Relaxed structures from a DFT study of interstitial Cl in Y2O3 (Ia-3)

They can include metastable forms and reference structures, such as a clean host or a free molecule. Learned potentials proposed many of the starting structures, and made any amorphous part.

A periodic cell (ClO48Y32, charge -1), relaxed in r2SCAN:
81
Lattice="0 0 -10.6087 0 10.6087 0 10.6087 0 0" pbc="T T T"
Y 2.653 8.291 -10.601
O 4.039 1.451 -9.74
O 6.783 3.939 -9.577
O 1.501 6.677 -9.602
O 9.13 9.254 -9.576
O 9.378 1.549 -9.192
O 0.876 4.036 -9.166
O 6.34 6.804 -9.238
O 4.29 9.109 -9.228
O 6.679 1.013 -9.116
Cl 1.48 1.476 -9.136
O 3.89 4.278 -9.148
O 9.197 6.369 -9.132
O 1.422 9.377 -9.066
Y 5.304 2.634 -8.35
Y 10.601 7.94 -8.289
Y 8.29 0.013 -7.96
Y 2.265 5.304 -7.981
Y 7.602 5.307 -7.968
Y 3.048 10.54 -7.928
Y 10.541 2.685 -7.569
Y 5.313 7.94 -7.604
O 9.194 4.304 -6.772
O 3.923 6.343 -6.8
O 6.678 9.554 -6.796
O 4.278 1.465 -6.725
O 6.342 3.814 -6.691
O 1.038 6.784 -6.676
O 9.543 9.102 -6.676
O 1.448 0.877 -6.577
O 6.795 6.675 -6.35
O 9.107 1.387 -6.325
O 1.465 3.892 -6.336
O 3.844 9.194 -6.31
Y 2.632 2.266 -5.311
Y 7.94 3.01 -5.303
Y 5.287 5.287 -5.327
Y 10.607 5.301 -5.293
Y 2.646 7.602 -5.308
Y 7.957 8.292 -5.307
Y 5.322 10.607 -5.311
Y 10.602 10.596 -5.274
O 6.804 1.378 -4.274
O 3.813 3.924 -4.272
O 9.119 6.678 -4.266
O 1.482 9.198 -4.246
O 1.011 1.501 -3.935
O 9.552 3.818 -3.936
O 4.264 6.795 -3.938
O 6.348 9.119 -3.936
O 3.937 1.038 -3.831
O 6.675 4.264 -3.819
O 1.378 6.341 -3.81
O 9.215 9.527 -3.784
Y 5.306 2.646 -3.012
Y 10.605 7.957 -2.989
Y 3.01 5.311 -2.674
Y 8.293 5.308 -2.658
Y 2.324 10.602 -2.674
Y 7.625 10.607 -2.658
Y 0.013 2.655 -2.323
Y 5.308 7.957 -2.322
O 9.253 1.038 -1.483
O 1.387 4.291 -1.506
O 6.678 6.348 -1.496
O 3.938 9.543 -1.513
O 6.369 1.483 -1.417
O 4.303 3.843 -1.42
O 9.527 6.831 -1.398
O 1.038 9.13 -1.362
O 1.548 1.423 -1.236
O 9.102 3.938 -1.071
O 3.818 6.679 -1.061
O 6.831 9.216 -1.088
Y 2.685 3.047 -0.072
Y 0.004 0.004 -0.001
Y 7.939 2.326 -0.012
Y 5.302 5.322 -0.009
Y 10.596 5.339 -0.013
Y 7.957 7.626 -0.009
Y 5.339 10.601 -0.019

A periodic cell (ClO48Y32, charge +1), relaxed in r2SCAN:
81
Lattice="0 0 -10.6087 0 10.6087 0 10.6087 0 0" pbc="T T T"
Y 7.898 2.303 -10.565
Y 2.703 3.019 -10.582
Y 0.011 5.399 -10.563
Y 7.947 7.637 -10.599
Y 2.676 8.298 -10.604
Y 0.005 10.56 -10.583
O 3.829 1.384 -9.573
O 6.784 3.938 -9.554
O 1.503 6.713 -9.56
O 9.128 9.229 -9.571
O 9.574 1.502 -9.265
O 1.038 3.827 -9.265
O 6.354 6.803 -9.232
O 4.275 9.118 -9.239
O 6.675 1.047 -9.118
O 3.938 4.27 -9.121
O 9.232 6.377 -9.094
O 1.392 9.563 -9.112
Y 5.312 2.663 -8.32
Y 0.01 7.968 -8.309
Y 2.342 5.33 -7.975
Y 7.615 5.32 -7.96
Y 3.016 10.604 -7.976
Y 8.279 10.601 -7.98
Y 0.009 2.661 -7.649
Y 5.313 7.961 -7.617
O 1.393 1.07 -6.859
O 9.236 4.252 -6.802
O 3.942 6.36 -6.802
O 6.687 9.558 -6.803
O 4.321 1.479 -6.712
O 6.327 3.822 -6.692
O 1.058 6.837 -6.693
O 9.555 9.079 -6.709
O 9.081 1.337 -6.422
O 1.553 3.976 -6.425
O 3.819 9.238 -6.352
O 6.807 6.685 -6.35
Y 2.791 2.348 -5.421
Y 7.88 2.982 -5.372
Y 0.017 5.393 -5.38
Y 0.009 10.503 -5.422
Y 5.313 5.33 -5.297
Y 2.68 7.615 -5.305
Y 7.949 8.303 -5.308
Y 5.324 10.593 -5.298
O 6.811 1.383 -4.264
Cl 0.075 2.595 -4.284
O 3.826 3.936 -4.269
O 9.123 6.716 -4.261
O 1.507 9.196 -4.26
O 1.309 1.274 -4.121
O 9.41 3.965 -3.968
O 4.266 6.805 -3.919
O 6.369 9.116 -3.921
O 3.97 1.044 -3.824
O 6.675 4.275 -3.818
O 1.374 6.33 -3.831
O 9.261 9.599 -3.844
Y 5.314 2.658 -2.993
Y 0.011 7.965 -3.006
Y 7.632 0.011 -2.66
Y 2.998 5.31 -2.656
Y 8.26 5.378 -2.635
Y 2.37 10.555 -2.638
Y 5.314 7.964 -2.312
Y 10.57 2.713 -1.847
O 6.676 6.371 -1.487
O 3.948 9.56 -1.493
O 9.212 1.037 -1.428
O 6.348 1.495 -1.378
O 4.269 3.825 -1.379
O 1.393 4.321 -1.423
O 9.552 6.835 -1.372
O 1.074 9.111 -1.379
O 1.512 1.373 -1.023
O 9.068 3.995 -0.953
O 3.817 6.688 -1.047
O 6.809 9.243 -1.049
Y 5.308 5.323 -0.003
Y 5.314 10.606 -0.008

A periodic cell (ClO48Y32, atomic moments summing to 0.9 μB), relaxed in r2SCAN:
81
Lattice="0 0 -10.6087 0 10.6087 0 10.6087 0 0" pbc="T T T"
Y 0.029 0.028 -10.586
O 4.016 1.409 -9.741
O 6.783 3.928 -9.581
O 1.5 6.679 -9.608
O 9.152 9.267 -9.576
O 4.341 9.068 -9.263
O 9.394 1.578 -9.206
O 0.874 4.022 -9.2
O 6.343 6.79 -9.239
O 6.681 1.006 -9.133
O 3.882 4.254 -9.138
O 9.201 6.367 -9.127
O 1.474 9.38 -9.069
Cl 1.507 1.46 -8.873
Y 5.308 2.626 -8.354
Y 0.009 7.947 -8.293
Y 8.291 0.023 -7.969
Y 2.262 5.306 -7.982
Y 7.582 5.316 -7.978
Y 3.188 10.451 -7.978
Y 10.421 2.815 -7.599
Y 5.331 7.908 -7.6
O 3.915 6.331 -6.802
O 6.684 9.555 -6.807
O 1.428 0.861 -6.661
O 4.27 1.451 -6.726
O 6.324 3.803 -6.694
O 9.154 4.363 -6.736
O 1.037 6.784 -6.672
O 9.551 9.121 -6.675
O 1.431 3.881 -6.356
O 9.107 1.416 -6.332
O 6.79 6.671 -6.344
O 3.87 9.177 -6.313
Y 2.675 2.308 -5.324
Y 7.916 3.022 -5.284
Y 5.285 5.291 -5.323
Y 10.607 5.319 -5.269
Y 2.646 7.605 -5.304
Y 7.951 8.284 -5.316
Y 5.334 10.602 -5.299
Y 10.53 10.586 -5.255
O 6.803 1.377 -4.271
O 3.796 3.917 -4.283
O 9.118 6.692 -4.256
O 1.474 9.226 -4.266
O 1.045 1.501 -3.975
O 9.55 3.816 -3.929
O 4.261 6.788 -3.94
O 6.36 9.112 -3.941
O 3.936 1.048 -3.835
O 6.661 4.267 -3.808
O 1.378 6.356 -3.795
O 9.218 9.551 -3.806
Y 5.302 2.643 -3.001
Y 10.608 7.966 -2.982
Y 2.321 0.002 -2.673
Y 7.628 0 -2.655
Y 3.004 5.305 -2.662
Y 8.284 5.315 -2.654
Y 0.002 2.661 -2.327
Y 5.314 7.944 -2.332
O 9.265 1.027 -1.487
O 1.383 4.27 -1.508
O 6.677 6.341 -1.487
O 3.937 9.544 -1.539
O 6.373 1.483 -1.429
O 4.273 3.819 -1.405
O 9.526 6.841 -1.403
O 1.033 9.147 -1.364
O 1.518 1.408 -1.14
O 9.11 3.934 -1.079
O 3.818 6.669 -1.066
O 6.837 9.212 -1.097
Y 5.353 10.596 -0.054
Y 7.939 2.328 -0.031
Y 2.666 3.032 -0.037
Y 5.296 5.309 -0.012
Y 10.594 5.355 -0.034
Y 7.96 7.631 -0.004
Y 2.657 8.279 -0.019

A periodic cell (ClO48Y32, charge +1), relaxed in r2SCAN:
81
Lattice="0 0 -10.6087 0 10.6087 0 10.6087 0 0" pbc="T T T"
Y 2.636 2.971 -10.591
Y 0.001 5.293 -10.595
Y 5.301 5.284 -10.601
Y 7.947 7.608 -10.583
Y 0.005 10.602 -10.589
O 3.798 1.331 -9.584
O 6.788 3.884 -9.585
O 1.473 6.686 -9.593
O 9.109 9.225 -9.552
O 9.568 1.494 -9.208
O 1.021 3.798 -9.224
O 6.353 6.763 -9.181
O 4.272 9.088 -9.215
O 6.685 0.999 -9.126
O 3.913 4.242 -9.089
O 9.227 6.321 -9.11
O 1.384 9.546 -9.105
Y 5.287 2.587 -8.345
Y 10.597 7.955 -8.298
Y 8.309 0.005 -7.951
Y 7.646 5.218 -8.026
Y 2.245 5.309 -8.024
Y 2.989 10.593 -7.958
Y 0.004 2.642 -7.6
Y 5.306 7.993 -7.623
O 3.873 6.392 -6.908
O 1.356 1.015 -6.8
O 9.239 4.239 -6.796
O 6.706 9.553 -6.785
O 4.244 1.488 -6.678
O 6.256 3.756 -6.704
O 1.039 6.797 -6.686
O 9.601 9.156 -6.679
O 7.041 6.748 -6.402
O 9.101 1.39 -6.317
O 1.578 3.93 -6.336
O 3.825 9.228 -6.347
Y 4.727 4.986 -5.533
Y 0 0.01 -5.283
Y 2.592 2.196 -5.292
Y 7.947 2.984 -5.294
Y 0.031 5.314 -5.287
Y 2.631 7.64 -5.306
Y 5.313 10.603 -5.304
Y 8.06 8.412 -5.247
Cl 7.004 5.662 -4.876
O 1.511 9.239 -4.251
O 6.781 1.379 -4.243
O 9.294 6.792 -4.248
O 3.658 3.78 -4.147
O 4.228 6.652 -4.025
O 1.02 1.468 -3.897
O 9.553 3.831 -3.913
O 6.362 9.107 -3.928
O 3.92 0.982 -3.801
O 1.412 6.344 -3.797
O 9.262 9.613 -3.767
O 6.667 4.174 -3.606
Y 0.059 7.972 -2.967
Y 5.25 2.566 -2.925
Y 2.972 5.288 -2.601
Y 8.4 5.34 -2.565
Y 2.312 10.588 -2.615
Y 7.603 10.601 -2.627
Y 5.318 7.886 -2.366
Y 10.597 2.635 -2.292
O 9.223 1.031 -1.469
O 1.359 4.245 -1.474
O 6.709 6.328 -1.468
O 3.946 9.511 -1.51
O 6.332 1.448 -1.357
O 4.248 3.779 -1.335
O 9.586 6.811 -1.346
O 1.067 9.124 -1.34
O 6.788 9.183 -1.058
O 1.484 1.37 -1.032
O 9.12 3.919 -1.013
O 3.83 6.665 -1.049
Y 7.957 2.273 0
Y 2.664 8.286 -0.002
Y 5.31 10.553 -0.01

A periodic cell (ClO48Y32, atomic moments summing to 0.9 μB), relaxed in r2SCAN:
81
Lattice="0 0 -10.6087 0 10.6087 0 10.6087 0 0" pbc="T T T"
Y 7.978 2.312 -10.571
Y 0.002 5.247 -10.589
Y 2.632 8.271 -10.559
Y 5.332 10.597 -10.582
O 6.778 3.962 -9.586
O 3.836 1.374 -9.541
O 1.45 6.642 -9.537
O 9.099 9.184 -9.537
O 9.628 1.397 -9.257
O 1.133 3.713 -9.268
O 6.278 6.891 -9.264
O 9.16 6.311 -9.198
O 4.261 9.107 -9.219
O 6.714 1.063 -9.091
O 3.954 4.254 -9.124
O 1.387 9.593 -9.087
Y 5.342 2.676 -8.288
Y 10.529 7.885 -8.188
Y 2.335 5.265 -7.954
Y 8.339 0.005 -7.928
Y 7.388 5.56 -7.936
Y 3.077 10.554 -7.947
Y 0.383 2.266 -7.772
Y 5.243 7.986 -7.564
Cl 9.256 3.966 -7.362
O 3.929 6.299 -6.787
O 9.121 6.587 -6.798
O 6.704 9.571 -6.802
O 1.54 0.857 -6.661
O 4.325 1.496 -6.653
O 1.198 6.791 -6.681
O 9.63 9.237 -6.658
O 6.375 3.863 -6.649
O 1.494 3.83 -6.396
O 9.224 1.357 -6.314
O 3.839 9.217 -6.306
O 6.573 6.764 -6.23
Y 10.607 5.402 -5.372
Y 8.01 8.254 -5.367
Y 7.92 2.891 -5.256
Y 2.678 7.6 -5.275
Y 5.333 10.573 -5.275
Y 2.695 2.279 -5.249
Y 5.267 5.281 -5.249
Y 0.019 10.588 -5.219
O 6.819 1.339 -4.235
O 3.797 3.898 -4.209
O 9.114 6.669 -4.196
O 1.52 9.191 -4.196
O 9.551 3.796 -4.025
O 1.09 1.482 -3.879
O 4.237 6.772 -3.881
O 6.36 9.088 -3.914
O 3.96 1.008 -3.769
O 6.686 4.196 -3.786
O 1.353 6.31 -3.842
O 9.247 9.517 -3.774
Y 5.313 2.623 -2.954
Y 0.014 7.92 -2.965
Y 8.306 5.267 -2.653
Y 2.971 5.293 -2.636
Y 2.335 10.575 -2.614
Y 7.627 10.563 -2.636
Y 0.005 2.629 -2.32
Y 5.299 7.948 -2.3
O 9.236 1.023 -1.5
O 1.372 4.232 -1.495
O 6.684 6.335 -1.512
O 4.274 3.81 -1.387
O 9.584 6.748 -1.364
O 1.064 9.058 -1.358
O 3.941 9.555 -1.445
O 6.367 1.483 -1.345
O 9.127 3.891 -1.065
O 1.492 1.344 -1.028
O 3.784 6.671 -1.031
O 6.802 9.224 -1.037
Y 2.7 2.958 -0.036
Y 5.297 5.296 -0.022
Y 7.962 7.609 -0.038
Y 10.599 10.516 -0.021

A periodic cell (ClO48Y32, atomic moments summing to 0.8 μB), relaxed in r2SCAN:
81
Lattice="0 0 -10.6087 0 10.6087 0 10.6087 0 0" pbc="T T T"
Y 2.661 2.984 -10.579
Y 10.52 5.184 -10.605
Y 7.953 7.59 -10.598
Y 5.21 5.364 -10.542
O 1.081 7.039 -10.289
O 3.841 1.368 -9.601
O 6.789 3.936 -9.573
O 9.151 9.204 -9.573
O 9.576 1.498 -9.236
O 6.371 6.792 -9.206
O 4.41 9.266 -9.246
O 1.42 9.597 -9.167
O 6.742 1.024 -9.138
O 1.078 3.878 -9.125
O 9.246 6.317 -9.081
O 3.949 4.091 -9.015
Cl 3.136 6.833 -9.039
Y 5.371 2.594 -8.286
Y 0.042 7.936 -8.336
Y 3.044 10.599 -7.991
Y 8.313 10.56 -7.974
Y 7.605 5.285 -7.945
Y 10.569 2.594 -7.576
Y 2.438 4.926 -7.595
Y 5.279 7.924 -7.612
O 1.39 1.003 -6.81
O 9.209 4.217 -6.79
O 1.074 6.638 -6.767
O 6.689 9.537 -6.82
O 4.271 1.468 -6.683
O 9.602 9.06 -6.713
O 6.363 3.781 -6.65
O 3.968 6.182 -6.591
O 3.809 9.176 -6.361
O 9.105 1.324 -6.348
O 6.807 6.668 -6.339
O 1.371 3.769 -6.14
Y 2.667 2.214 -5.26
Y 7.952 2.95 -5.286
Y 10.539 5.29 -5.288
Y 2.66 7.548 -5.308
Y 7.966 8.284 -5.327
Y 0.017 10.552 -5.333
Y 5.315 10.569 -5.312
Y 5.376 5.287 -5.212
O 6.78 1.345 -4.271
O 3.809 3.892 -4.255
O 1.498 9.191 -4.295
O 9.081 6.666 -4.244
O 6.374 9.094 -3.955
O 1.024 1.444 -3.932
O 9.545 3.792 -3.914
O 4.27 6.792 -3.914
O 3.942 1.019 -3.821
O 6.702 4.193 -3.754
O 1.355 6.327 -3.825
O 9.243 9.542 -3.834
Y 5.294 2.639 -2.975
Y 10.599 7.931 -2.99
Y 2.29 0.019 -2.708
Y 7.635 10.596 -2.676
Y 2.984 5.303 -2.647
Y 8.276 5.284 -2.627
Y 0.006 2.635 -2.327
Y 5.335 7.944 -2.329
O 3.995 9.653 -1.6
O 9.237 1.04 -1.506
O 1.36 4.234 -1.469
O 6.658 6.315 -1.451
O 1.006 9.218 -1.474
O 6.39 1.514 -1.405
O 9.531 6.764 -1.377
O 4.242 3.829 -1.342
O 3.807 6.755 -1.167
O 9.092 3.885 -1.071
O 6.846 9.22 -1.069
O 1.508 1.382 -1.045
Y 2.704 8.543 -0.195
Y 5.364 0.032 -0.028
Y 10.601 0.019 -0.016
Y 7.946 2.308 -0.009

A periodic cell (ClO48Y32, charge -1), relaxed in r2SCAN:
81
Lattice="0 0 -10.6087 0 10.6087 0 10.6087 0 0" pbc="T T T"
Y 2.638 2.953 -10.595
Y 5.385 5.273 -10.567
O 3.803 1.348 -9.576
O 6.819 3.889 -9.559
O 9.096 9.244 -9.593
O 1.528 6.704 -9.424
O 9.503 1.497 -9.27
O 1.053 3.816 -9.282
O 6.667 1.03 -9.153
O 6.364 6.79 -9.222
O 4.282 9.116 -9.236
O 1.357 9.581 -9.186
O 3.94 4.237 -9.09
O 9.247 6.359 -9.118
Y 5.29 2.617 -8.308
Y 10.606 7.981 -8.34
Y 2.293 5.274 -7.965
Y 7.564 5.297 -8.018
Y 2.984 10.572 -8.018
Y 8.267 10.592 -7.991
Y 0.001 2.581 -7.702
Y 5.299 7.957 -7.65
O 9.079 4.071 -7.006
O 1.364 0.999 -6.833
O 3.925 6.345 -6.803
O 6.652 9.567 -6.813
O 4.226 1.483 -6.698
O 6.277 3.811 -6.69
O 0.991 6.823 -6.688
O 9.536 9.093 -6.706
O 9.098 1.313 -6.367
O 1.353 3.904 -6.435
O 3.799 9.219 -6.377
O 6.815 6.664 -6.349
Y 10.231 5.304 -5.715
Y 7.883 2.915 -5.355
Y 2.689 7.641 -5.396
Y 2.607 2.354 -5.328
Y 5.266 5.291 -5.279
Y 7.945 8.319 -5.3
Y 5.263 10.606 -5.312
Y 10.594 10.557 -5.32
O 6.75 1.352 -4.279
O 3.818 3.91 -4.253
O 9.107 6.682 -4.323
O 1.488 9.128 -4.263
O 9.488 3.795 -4.085
O 1.025 1.465 -3.981
Cl 1.337 5.756 -4.026
O 3.891 1.051 -3.851
O 4.196 6.824 -3.883
O 6.329 9.121 -3.943
O 6.653 4.234 -3.834
O 9.217 9.572 -3.813
Y 5.269 2.647 -3.013
Y 0.046 7.926 -2.852
Y 2.274 0.018 -2.676
Y 7.609 0.001 -2.663
Y 8.287 5.292 -2.71
Y 0.004 2.684 -2.386
Y 3.123 5.384 -2.324
Y 5.331 7.966 -2.292
O 9.212 1.098 -1.544
O 1.464 4.095 -1.512
O 6.687 6.306 -1.523
O 1.511 6.785 -1.531
O 3.89 9.561 -1.543
O 6.334 1.488 -1.4
O 9.396 6.834 -1.422
O 0.911 9.34 -1.442
O 4.323 3.795 -1.312
O 1.486 1.39 -1.068
O 9.166 3.962 -1.129
O 6.795 9.232 -1.056
O 4.076 6.745 -0.858
Y 0.195 5.473 -0.21
Y 2.521 8.207 -0.165
Y 7.96 2.337 -0.059
Y 10.585 0.061 -0.026
Y 7.945 7.608 -0.002
Y 5.27 10.579 -0.017

A periodic cell (ClO48Y32, charge -1), relaxed in r2SCAN:
81
Lattice="0 0 -10.6087 0 10.6087 0 10.6087 0 0" pbc="T T T"
Y 7.973 2.369 -10.57
Y 5.265 5.424 -10.603
Y 2.636 8.339 -10.554
O 6.763 3.982 -9.58
O 1.458 6.708 -9.563
O 9.049 9.268 -9.586
O 3.798 1.454 -9.538
O 1.03 3.849 -9.254
O 6.342 6.867 -9.26
O 9.556 1.512 -9.225
O 9.205 6.387 -9.167
O 4.27 9.183 -9.245
O 6.656 1.109 -9.093
O 3.902 4.311 -9.102
O 1.338 9.601 -9.099
Y 5.278 2.698 -8.283
Y 10.568 7.984 -8.305
Y 8.243 0.03 -7.968
Y 2.961 0.066 -7.978
Y 2.291 5.386 -7.956
Y 7.612 5.355 -7.997
Y 10.587 2.7 -7.65
Y 5.287 8.008 -7.662
O 1.341 1.125 -6.817
O 9.242 4.32 -6.84
O 3.923 6.409 -6.827
O 6.623 9.602 -6.771
O 6.367 3.841 -6.728
O 1.009 6.846 -6.706
O 9.51 9.171 -6.724
O 4.204 1.519 -6.584
O 3.767 9.25 -6.545
O 9.071 1.432 -6.401
O 1.494 3.984 -6.367
O 6.804 6.731 -6.413
Y 5.295 5.349 -5.385
Y 10.538 0.051 -5.342
Y 2.591 2.428 -5.348
Y 7.968 3.045 -5.349
Y 0.018 5.377 -5.332
Y 7.95 8.332 -5.334
Y 2.744 7.764 -5.194
Y 5.175 10.436 -5.236
O 1.196 9.167 -4.386
O 3.894 3.947 -4.282
O 9.117 6.718 -4.302
O 6.791 1.515 -4.206
O 9.616 3.826 -3.956
O 6.822 4.473 -3.95
O 1.081 1.457 -3.947
O 4.321 6.658 -3.929
O 6.477 9.142 -3.936
O 3.77 9.264 -3.893
O 1.376 6.373 -3.8
O 9.185 9.639 -3.819
Cl 3.986 1.325 -3.267
Y 10.519 7.959 -3.046
Y 5.65 3.077 -2.841
Y 7.592 0.08 -2.669
Y 3.006 5.33 -2.681
Y 8.353 5.379 -2.658
Y 2.156 10.312 -2.695
Y 5.093 8.154 -2.453
Y 0.021 2.637 -2.32
O 9.226 1.073 -1.488
O 1.376 4.266 -1.514
O 6.675 6.313 -1.508
O 9.534 6.83 -1.387
O 0.95 9.044 -1.357
O 6.404 1.635 -1.333
O 4.28 3.925 -1.347
O 3.793 9.664 -1.286
O 9.119 3.95 -1.063
O 3.752 6.758 -1.07
O 6.707 9.302 -1.084
O 1.451 1.375 -1.014
Y 7.889 7.669 -0.071
Y 10.58 0.025 -0.001
Y 5.265 0.077 -0.01
Y 2.64 3.019 -0.028
Y 10.607 5.344 -0.022

A periodic cell (ClO48Y32, charge -1), relaxed in r2SCAN:
81
Lattice="0 0 -10.6087 0 10.6087 0 10.6087 0 0" pbc="T T T"
Y 7.976 2.306 -10.58
Y 10.598 5.253 -10.601
Y 5.333 10.592 -10.588
Y 2.618 8.268 -10.542
O 6.783 3.95 -9.597
O 3.845 1.377 -9.545
O 1.438 6.631 -9.525
O 9.091 9.176 -9.538
O 9.619 1.403 -9.255
O 1.132 3.701 -9.273
O 9.132 6.273 -9.319
O 6.288 6.889 -9.252
O 4.261 9.108 -9.221
O 6.713 1.062 -9.096
O 3.953 4.252 -9.121
O 1.401 9.612 -9.098
Y 5.359 2.69 -8.287
Y 10.426 7.772 -8.15
Y 3.075 10.559 -7.952
Y 2.323 5.251 -7.941
Y 7.504 5.629 -7.913
Y 8.34 10.602 -7.925
Y 0.369 2.277 -7.768
Y 5.246 7.978 -7.564
Cl 9.282 3.991 -7.333
O 3.915 6.296 -6.79
O 6.711 9.56 -6.807
O 1.54 0.868 -6.67
O 4.336 1.499 -6.655
O 6.404 3.869 -6.654
O 9.117 6.661 -6.717
O 1.205 6.784 -6.677
O 9.654 9.266 -6.681
O 1.503 3.818 -6.403
O 9.221 1.367 -6.317
O 3.839 9.217 -6.311
O 6.541 6.767 -6.232
Y 10.512 5.494 -5.38
Y 8.085 8.16 -5.416
Y 2.697 2.281 -5.258
Y 7.917 2.893 -5.25
Y 5.268 5.278 -5.271
Y 2.671 7.6 -5.277
Y 5.35 10.556 -5.279
Y 0.021 10.584 -5.228
O 6.82 1.34 -4.237
O 3.798 3.896 -4.21
O 1.531 9.203 -4.198
O 9.106 6.681 -4.066
O 9.534 3.805 -4.021
O 1.094 1.484 -3.886
O 4.235 6.767 -3.888
O 6.342 9.09 -3.904
O 3.965 1.008 -3.772
O 6.673 4.198 -3.787
O 1.35 6.333 -3.84
O 9.258 9.521 -3.786
Y 5.31 2.625 -2.955
Y 0.014 7.927 -2.949
Y 7.628 10.548 -2.653
Y 2.968 5.294 -2.643
Y 8.296 5.262 -2.632
Y 2.337 10.578 -2.614
Y 0.007 2.624 -2.326
Y 5.294 7.951 -2.304
O 9.239 1.012 -1.503
O 1.382 4.216 -1.514
O 6.672 6.337 -1.508
O 6.366 1.479 -1.353
O 4.278 3.814 -1.383
O 9.604 6.754 -1.365
O 3.933 9.551 -1.443
O 1.07 9.068 -1.346
O 9.134 3.873 -1.071
O 1.493 1.344 -1.031
O 3.776 6.665 -1.027
O 6.793 9.228 -1.049
Y 7.973 7.598 -0.054
Y 2.698 2.957 -0.036
Y 5.306 5.299 -0.001
Y 10.603 10.513 0

A periodic cell (ClO48Y32, charge +1), relaxed in r2SCAN:
81
Lattice="0 0 -10.6087 0 10.6087 0 10.6087 0 0" pbc="T T T"
Y 0.023 0.007 -10.572
Y 5.325 0.013 -10.573
Y 7.993 2.301 -10.588
Y 2.671 2.996 -10.577
Y 0.037 5.313 -10.582
Y 5.346 5.314 -10.55
Y 2.666 8.307 -10.577
Y 8.006 7.626 -10.529
O 3.828 1.375 -9.554
O 6.828 3.911 -9.55
O 1.498 6.697 -9.553
O 9.156 9.252 -9.508
O 9.579 1.489 -9.194
O 1.052 3.8 -9.22
O 6.383 6.801 -9.173
O 4.28 9.126 -9.211
O 6.719 1.007 -9.107
O 9.272 6.352 -9.075
O 1.402 9.568 -9.089
O 3.964 4.259 -9.001
Y 5.342 2.574 -8.338
Y 0.012 7.981 -8.265
Y 2.239 5.305 -7.977
Y 7.681 5.286 -7.963
Y 3.004 0.006 -7.938
Y 8.316 10.596 -7.914
Y 0.016 2.638 -7.593
Y 5.318 7.98 -7.603
O 3.83 6.422 -6.88
O 1.369 1.021 -6.776
O 9.268 4.25 -6.757
O 4.276 1.514 -6.66
O 6.45 3.669 -6.733
O 1.015 6.796 -6.659
O 6.692 9.539 -6.747
O 9.543 9.088 -6.633
O 6.699 6.561 -6.361
O 9.122 1.381 -6.309
O 1.516 3.919 -6.333
O 3.812 9.26 -6.332
Y 5.065 5.02 -5.848
Y 2.622 2.261 -5.286
Y 8.027 2.975 -5.276
Y 0.026 5.295 -5.262
Y 2.591 7.678 -5.334
Y 7.923 8.237 -5.255
Y 5.314 10.606 -5.271
Y 10.585 10.591 -5.269
O 3.793 3.908 -4.314
O 6.796 1.423 -4.219
O 9.139 6.671 -4.216
O 1.476 9.243 -4.244
O 1.033 1.473 -3.893
O 9.581 3.813 -3.874
O 6.362 9.136 -3.862
O 3.922 1.027 -3.783
O 1.403 6.356 -3.792
O 4.158 7.077 -3.842
O 9.217 9.541 -3.791
O 6.737 4.258 -3.636
Cl 5.609 5.829 -3.599
Y 0.019 7.968 -2.97
Y 5.261 2.599 -2.943
Y 7.642 0.02 -2.629
Y 3.005 5.31 -2.616
Y 2.308 10.602 -2.619
Y 8.415 5.342 -2.538
Y 0.034 2.647 -2.27
Y 5.374 8.057 -2.149
O 9.259 1.047 -1.468
O 1.42 4.278 -1.474
O 6.358 1.499 -1.351
O 1.066 9.126 -1.352
O 3.945 9.596 -1.441
O 4.267 3.81 -1.338
O 6.809 6.348 -1.301
O 9.634 6.819 -1.326
O 1.523 1.389 -1.011
O 9.178 3.922 -0.989
O 3.861 6.689 -1.008
O 6.848 9.265 -0.98

A periodic cell (ClO48Y32, atomic moments summing to 0.9 μB), relaxed in r2SCAN:
81
Lattice="0 0 -10.6087 0 10.6087 0 10.6087 0 0" pbc="T T T"
Y 2.67 8.255 -10.604
Y 5.212 5.554 -10.548
O 1.347 6.741 -9.675
O 3.802 1.484 -9.607
O 9.193 9.275 -9.56
O 6.736 3.958 -9.542
O 1.038 3.889 -9.268
O 4.346 9.289 -9.329
O 9.544 1.553 -9.222
O 3.849 4.351 -9.166
O 6.547 6.877 -9.23
O 3.927 6.997 -9.184
O 9.258 6.374 -9.143
O 1.422 9.609 -9.126
Cl 6.569 0.901 -8.912
Y 0.035 7.965 -8.349
Y 5.131 2.941 -8.226
Y 3.038 0.068 -7.992
Y 7.662 5.353 -7.984
Y 2.335 5.488 -8.028
Y 8.606 10.532 -7.802
Y 5.298 7.926 -7.665
Y 0.066 2.732 -7.629
O 1.419 1.084 -6.816
O 9.268 4.296 -6.817
O 6.824 9.613 -6.774
O 4.273 1.568 -6.69
O 6.372 3.875 -6.673
O 3.946 6.301 -6.676
O 1.085 6.867 -6.718
O 9.703 9.092 -6.615
O 1.547 3.99 -6.381
O 6.83 6.722 -6.363
O 3.866 9.27 -6.407
O 9.221 1.423 -6.295
Y 0.086 0.046 -5.266
Y 5.365 0.048 -5.349
Y 2.687 2.372 -5.315
Y 7.999 3.044 -5.315
Y 0.043 5.357 -5.339
Y 5.361 5.368 -5.279
Y 2.701 7.654 -5.321
Y 7.98 8.327 -5.297
O 6.834 1.432 -4.273
O 3.865 3.957 -4.281
O 9.146 6.717 -4.279
O 1.541 9.273 -4.271
O 9.599 3.873 -3.953
O 4.304 6.849 -3.967
O 6.385 9.179 -3.951
O 1.08 1.557 -3.94
O 1.405 6.398 -3.859
O 3.971 1.083 -3.803
O 6.732 4.296 -3.807
O 9.271 9.617 -3.8
Y 5.331 2.736 -3.003
Y 0.036 7.991 -3.008
Y 2.299 0.042 -2.686
Y 7.652 0.062 -2.672
Y 3.01 5.337 -2.709
Y 8.306 5.38 -2.675
Y 0.02 2.711 -2.35
Y 5.323 7.987 -2.381
O 3.876 9.551 -1.603
O 9.253 1.123 -1.498
O 1.367 4.311 -1.549
O 6.689 6.441 -1.504
O 6.383 1.581 -1.374
O 4.267 3.895 -1.389
O 9.564 6.853 -1.415
O 1.016 9.188 -1.402
O 3.784 6.751 -1.236
O 1.519 1.434 -1.073
O 9.104 3.981 -1.094
O 6.758 9.335 -1.072
Y 5.107 0.081 -0.29
Y 8.008 2.447 -0.063
Y 2.641 3.085 -0.054
Y 0.046 0.058 -0.018
Y 10.587 5.351 -0.04
Y 7.986 7.71 -0.03
